Crystal record: In4Hf2SiO12 (P1)

In4Hf2SiO12 was built from In4Sn3O12 (P1) by replacing 66.7% of the Sn by Hf in an ordered pattern, then replacing Sn by Si.

We optimised the atoms and lattice with plane-wave r2SCAN in VASP. We then ran the hybrid HSE06 (VASP) on the result. For comparison we relaxed it with PBEsol (VASP).

Computing times, on virtual CPUs of a shared Intel Xeon server
Method | k-points | One run
r2SCAN (VASP) | 5×5×5 | 3.4 min on 12 CPUs
PBEsol (VASP) | 5×5×5 | 2.7 min on 8 CPUs
SCAN (VASP) | 5×5×5 | 9.7 min on 4 CPUs
HSE06 (VASP) | 3×3×3 | 29 min on 16 CPUs
One run is the wall time to compute the 19-atom cell from scratch, at fixed geometry with those k-points, plus any analysis of its bands, orbitals and charges, which differs between methods.

The crystal is triclinic (P1). Its primitive cell in POSCAR format:
In4Hf2SiO12
1.0
5.9329 0.0447 0.0588
-0.9705 6.2567 0.0781
-0.9509 -1.1737 5.9637
O In Hf Si
12 4 2 1
Direct
0.0515 0.5874 0.887
0.2083 0.2562 0.3066
0.3 0.7374 0.5496
0.3237 0.0093 0.9139
0.5282 0.3842 0.7351
0.4661 0.5961 0.1659
0.5347 0.0459 0.4002
0.7088 0.8291 0.8215
0.8213 0.301 0.0238
0.8116 0.4793 0.4848
0.978 0.1817 0.6799
0.9854 0.8645 0.3066
0.9963 0.0215 0.019
0.0872 0.5457 0.2589
0.5376 0.2734 0.1883
0.6903 0.788 0.4656
0.2647 0.0709 0.5647
0.4021 0.6756 0.8565
0.8316 0.3881 0.7434

At 0 K, the machine-learned potential PET-MAD-S 1.6 finds no imaginary vibration at the zone centre.

Band gap (eV): r2SCAN gives 3.11, HSE06 gives 4.13, PBEsol gives 2.45
Formation energy (eV/atom): r2SCAN gives −2.586, PBEsol gives −2.391
Volume per atom (Å³): r2SCAN gives 11.72, PBEsol gives 11.68
Harmonic-mean electron mass (m_e): r2SCAN gives 0.329, PBEsol gives 0.303

In r2SCAN the gap is direct; the valence edge is mainly O p; the conduction edge is mainly In s and O s.